Computed properties of C12H4F4At2O2 (P-1)

This crystal was modelled from C12H4F4I2O2 (P-1) by replacing I by At. The last r2SCAN+D3(BJ) run on this cell left a force of 0.15 eV/Å, so it isn't at rest in the electronic state that this run found.

Method
Structure relaxed by r2SCAN+D3(BJ) in our DFT code. Also run on that structure: the hybrid HSE06+D3(BJ) (VASP).

Computing times, on virtual CPUs of a shared AMD EPYC server
Method | k-points | One run
r2SCAN+D3(BJ) (our DFT code) | 4×4×3 | 3.1 min on 1 CPU
r2SCAN+D4 (VASP) | 4×4×3 | not given
HISS (our DFT code) | 2×2×1 | 1.7 min on 1 CPU
HSE06+D3(BJ) (VASP) | 3×3×2 | not given
One run is the wall time to compute the 24-atom cell from scratch, at fixed geometry with those k-points, plus any analysis of its bands, orbitals and charges, which differs between methods. Semilocal runs correct the energies, forces and stresses of HSE06+D3(BJ) (VASP) for a coarse k-mesh, and a single run's time leaves them out.

The formation energy's elemental references include diamond-cubic C. Spin-orbit coupling splits the 6p bands of At by 2 eV or more, so the gaps, masses and densities of states of a method without it are rough. The HSE06+D3(BJ) k-mesh is coarse, which can put its gap about 0.05 eV off.

Structure
data_C12H4F4At2O2
_symmetry_space_group_name_H-M 'P-1'
_symmetry_Int_Tables_number 2
_cell_length_a 5.853
_cell_length_b 6.254
_cell_length_c 9.622
_cell_angle_alpha 102.48
_cell_angle_beta 94.11
_cell_angle_gamma 97.8
loop_
_atom_site_label
_atom_site_fract_x
_atom_site_fract_y
_atom_site_fract_z
H1 0.7621 0.3567 0.012
H2 0.8874 0.0851 0.1469
C1 0.3257 0.5762 0.4227
C2 0.3923 0.3711 0.3721
C3 0.5627 0.2958 0.4481
C4 0.5706 0.8449 0.0762
C5 0.6567 0.1996 0.0092
C6 0.7226 0.0539 0.0814
O1 0.6294 0.7094 0.1418
F1 0.2914 0.2394 0.248
F2 0.6214 0.0983 0.3923
At1 0.0349 0.6776 0.3094

Properties
Band gap (eV): r2SCAN+D3(BJ) gives 0.93, HSE06+D3(BJ) gives 1.76
Formation energy (eV/atom): r2SCAN+D3(BJ) gives −0.400
Volume per atom (Å³): r2SCAN+D3(BJ) gives 14.12
Bulk modulus (GPa): r2SCAN+D3(BJ) gives 10

In r2SCAN+D3(BJ) the gap is indirect; the valence edge is mainly At p and C p; the conduction edge is mainly C p and O p. Local-orbital LDA in the program CP2K has no result, as its relaxation didn't settle in 14 steps.

Stability
At 0 K, rVV10 in our DFT code finds no imaginary vibration at the zone centre.